Relaxed structures: Ta8Au

In Ta8Au, a fraction x of the Au atoms was replaced by Ag. Every composition used one cell of 18 atoms with 2 of these sites, and the atoms and the lattice relaxed.

Ta8Au (C2/m), relaxed in r2SCAN:
{"group": "C2/m", "cell": {"a": 10.259, "b": 9.66, "c": 3.45, "beta": 109.61}, "sites": [["Au", "2a", 0, 0, 0], ["Ta", "4g", 0, 0.3323, 0], ["Ta", "4i", 0.1676, 0.5, 0.6676], ["Ta", "8j", 0.1686, 0.1686, 0.6685]]}

Ta8Au (C2/m), relaxed in PBEsol:
{"group": "C2/m", "cell": {"a": 10.204, "b": 9.613, "c": 3.414, "beta": 109.51}, "sites": [["Au", "2a", 0, 0, 0], ["Ta", "4g", 0, 0.332, 0], ["Ta", "4i", 0.1679, 0.5, 0.6677], ["Ta", "8j", 0.1686, 0.1685, 0.6686]]}

Ta16AgAu (C2/m), relaxed in PBEsol:
{"group": "C2/m", "cell": {"a": 10.221, "b": 9.636, "c": 6.805, "beta": 109.48}, "sites": [["Ag", "2a", 0, 0, 0], ["Au", "2c", 0, 0, 0.5], ["Ta", "4g", 0, 0.3321, 0], ["Ta", "4h", 0, 0.332, 0.5], ["Ta", "4i", 0.1679, 0.5, 0.8338], ["Ta", "4i", 0.168, 0.5, 0.3344], ["Ta", "8j", 0.1688, 0.1687, 0.8348], ["Ta", "8j", 0.1688, 0.1688, 0.334]]}

Ta8Ag (C2/m), relaxed in r2SCAN:
{"group": "C2/m", "cell": {"a": 10.285, "b": 9.689, "c": 3.437, "beta": 109.48}, "sites": [["Ag", "2a", 0, 0, 0], ["Ta", "4g", 0, 0.3325, 0], ["Ta", "4i", 0.1674, 0.5, 0.6673], ["Ta", "8j", 0.1692, 0.1692, 0.6692]]}

Ta8Ag (C2/m), relaxed in PBEsol:
{"group": "C2/m", "cell": {"a": 10.227, "b": 9.642, "c": 3.401, "beta": 109.39}, "sites": [["Ag", "2a", 0, 0, 0], ["Ta", "4g", 0, 0.332, 0], ["Ta", "4i", 0.1678, 0.5, 0.6677], ["Ta", "8j", 0.169, 0.169, 0.6691]]}
